Relaxed structures: HfSi2

The amount of Ga in HfSi2 was varied, by putting it in place of one Si atom (next to 6 Hf and 2 Si) in cells of 54, 30 and 12 atoms. In each cell the atoms and the lattice relaxed.

HfSi2 (Cmcm), relaxed in r2SCAN:
{"group": "Cmcm", "cell": {"a": 3.656, "b": 14.589, "c": 3.642}, "sites": [["Hf", "4c", 0, 0.1057, 0.25], ["Si", "4c", 0, 0.2503, 0.75], ["Si", "4c", 0, 0.4469, 0.25]]}

Ga substituting for Si (next to 6 Hf and 2 Si) in HfSi2 (Cmcm), 2.78% Ga, relaxed in r2SCAN:
{"group": "Amm2", "cell": {"a": 10.938, "b": 10.979, "c": 14.597}, "sites": [["Ga", "2a", 0, 0, 0.107], ["Hf", "2a", 0, 0, 0.7732], ["Hf", "2b", 0.5, 0, 0.5608], ["Hf", "4c", 0.1664, 0, 0.5614], ["Hf", "4c", 0.3335, 0, 0.7727], ["Hf", "4d", 0, 0.1674, 0.2732], ["Hf", "4e", 0.5, 0.1669, 0.0609], ["Hf", "8f", 0.1696, 0.1692, 0.0608], ["Hf", "8f", 0.3335, 0.1663, 0.2723], ["Si", "2a", 0, 0, 0.4167], ["Si", "2b", 0.5, 0, 0.2192], ["Si", "2b", 0.5, 0, 0.9172], ["Si", "4c", 0.1658, 0, 0.218], ["Si", "4c", 0.167, 0, 0.9177], ["Si", "4c", 0.3333, 0, 0.1137], ["Si", "4c", 0.3334, 0, 0.4164], ["Si", "4d", 0, 0.1673, 0.9172], ["Si", "4d", 0, 0.1675, 0.6141], ["Si", "4e", 0.5, 0.1665, 0.4169], ["Si", "4e", 0.5, 0.1666, 0.7203], ["Si", "8f", 0.1668, 0.1667, 0.72], ["Si", "8f", 0.1669, 0.1663, 0.4171], ["Si", "8f", 0.3336, 0.167, 0.9162], ["Si", "8f", 0.3339, 0.1659, 0.6139]]}

Ga substituting for Si (next to 6 Hf and 2 Si) in HfSi2 (Cmcm), 2.78% Ga, relaxed in PBEsol:
{"group": "Amm2", "cell": {"a": 10.927, "b": 10.963, "c": 14.339}, "sites": [["Ga", "2a", 0, 0, 0.1045], ["Hf", "2a", 0, 0, 0.7722], ["Hf", "2b", 0.5, 0, 0.562], ["Hf", "4c", 0.1665, 0, 0.5626], ["Hf", "4c", 0.3336, 0, 0.7716], ["Hf", "4d", 0, 0.1674, 0.2721], ["Hf", "4e", 0.5, 0.1669, 0.062], ["Hf", "8f", 0.1697, 0.1692, 0.0619], ["Hf", "8f", 0.3334, 0.1662, 0.2712], ["Si", "2a", 0, 0, 0.4167], ["Si", "2b", 0.5, 0, 0.2214], ["Si", "2b", 0.5, 0, 0.9171], ["Si", "4c", 0.1657, 0, 0.2199], ["Si", "4c", 0.1671, 0, 0.9176], ["Si", "4c", 0.3332, 0, 0.4165], ["Si", "4c", 0.3334, 0, 0.1115], ["Si", "4d", 0, 0.1673, 0.9173], ["Si", "4d", 0, 0.1676, 0.6119], ["Si", "4e", 0.5, 0.1664, 0.4168], ["Si", "4e", 0.5, 0.1668, 0.7225], ["Si", "8f", 0.1668, 0.1667, 0.7223], ["Si", "8f", 0.1669, 0.1663, 0.4169], ["Si", "8f", 0.3336, 0.167, 0.9162], ["Si", "8f", 0.3339, 0.1659, 0.6119]]}

Ga substituting for Si (next to 6 Hf and 2 Si) in HfSi2 (Cmcm), 5% Ga, relaxed in r2SCAN:
30
Lattice="-3.6651 0 -7.2944 7.331 0 -3.6476 1.8325 -7.3021 3.6472" pbc="T T T"
Hf 3.69 -1.543 -8.176
Hf 1.824 -5.749 -6.383
Hf 5.507 -5.749 -6.383
Si 0 -3.659 -6.379
Si 3.666 -3.657 -6.383
Si -1.849 -0.77 -6.375
Si 1.827 -0.766 -6.389
Si 5.504 -0.766 -6.377
Si 0 -6.524 -4.559
Si 3.668 -6.543 -4.568
Si -1.831 -3.644 -4.558
Si 1.831 -3.644 -4.56
Si 5.498 -3.635 -4.565
Hf 0 -1.538 -4.559
Hf 3.642 -1.543 -4.59
Hf 1.835 -5.759 -2.737
Hf 5.498 -5.747 -2.736
Si 0 -3.659 -2.739
Si 3.662 -3.642 -2.735
Si 7.334 -3.642 -2.737
Ga 5.498 -0.869 -2.736
Si 1.85 -0.77 -2.743
Si -0.001 -6.521 -0.909
Si 3.666 -6.521 -0.914
Si 7.329 -6.543 -0.903
Si 1.833 -3.647 -0.912
Si 5.499 -3.635 -0.907
Hf 0.028 -1.544 -0.944
Hf 3.637 -1.544 -0.88
Hf 1.831 -5.759 0.913

Ga substituting for Si (next to 6 Hf and 2 Si) in HfSi2 (Cmcm), 5% Ga, relaxed in PBEsol:
30
Lattice="-3.6575 0 -7.2829 7.3181 0 -3.6431 1.8287 -7.1765 3.6415" pbc="T T T"
Hf 3.684 -1.501 -8.164
Hf 1.821 -5.665 -6.373
Hf 5.498 -5.665 -6.374
Si 0 -3.595 -6.369
Si 3.66 -3.595 -6.374
Si -1.845 -0.787 -6.365
Si 1.824 -0.785 -6.38
Si 5.496 -0.785 -6.368
Si 0.001 -6.381 -4.552
Si 3.662 -6.401 -4.562
Si -1.827 -3.582 -4.55
Si 1.828 -3.582 -4.554
Si 5.489 -3.573 -4.559
Hf 0.001 -1.496 -4.552
Hf 3.636 -1.501 -4.583
Hf 1.832 -5.674 -2.734
Hf 5.489 -5.663 -2.732
Si 0.002 -3.595 -2.735
Si 3.657 -3.578 -2.732
Si 7.321 -3.578 -2.733
Ga 5.489 -0.886 -2.732
Si 1.847 -0.787 -2.74
Si 0 -6.376 -0.908
Si 3.659 -6.376 -0.914
Si 7.315 -6.401 -0.902
Si 1.83 -3.585 -0.911
Si 5.489 -3.573 -0.906
Hf 0.028 -1.503 -0.941
Hf 3.631 -1.503 -0.881
Hf 1.827 -5.674 0.912

Ga substituting for Si (next to 6 Hf and 2 Si) in HfSi2 (Cmcm), 12.5% Ga, relaxed in r2SCAN:
12
Lattice="-3.68 0.0008 3.6712 3.68 -0.0008 3.6712 1.8384 7.2642 0" pbc="T T T"
Hf 0.013 1.545 0.918
Si 1.839 3.64 0.918
Si -1.841 0.764 2.74
Si 1.839 0.763 2.767
Si -0.001 3.645 2.755
Si 3.679 3.644 2.752
Hf 1.839 5.737 2.754
Hf -0.014 1.541 4.589
Si 1.84 3.642 4.589
Ga 3.68 6.412 4.589
Si -0.001 6.515 4.589
Hf 1.839 5.737 6.424

Ga substituting for Si (next to 6 Hf and 2 Si) in HfSi2 (Cmcm), 12.5% Ga, relaxed in PBEsol:
12
Lattice="-3.6711 0.0009 3.6676 3.6711 -0.0009 3.6676 1.8339 7.1383 0" pbc="T T T"
Hf 0.014 1.503 0.917
Si 1.835 3.58 0.917
Si -1.836 0.783 2.736
Si 3.67 3.579 2.749
Si 1.835 0.782 2.765
Si -0.002 3.58 2.752
Hf 1.834 5.655 2.751
Hf -0.014 1.5 4.584
Si 1.835 3.58 4.584
Ga 3.671 6.267 4.584
Si -0.001 6.367 4.584
Hf 1.834 5.655 6.418
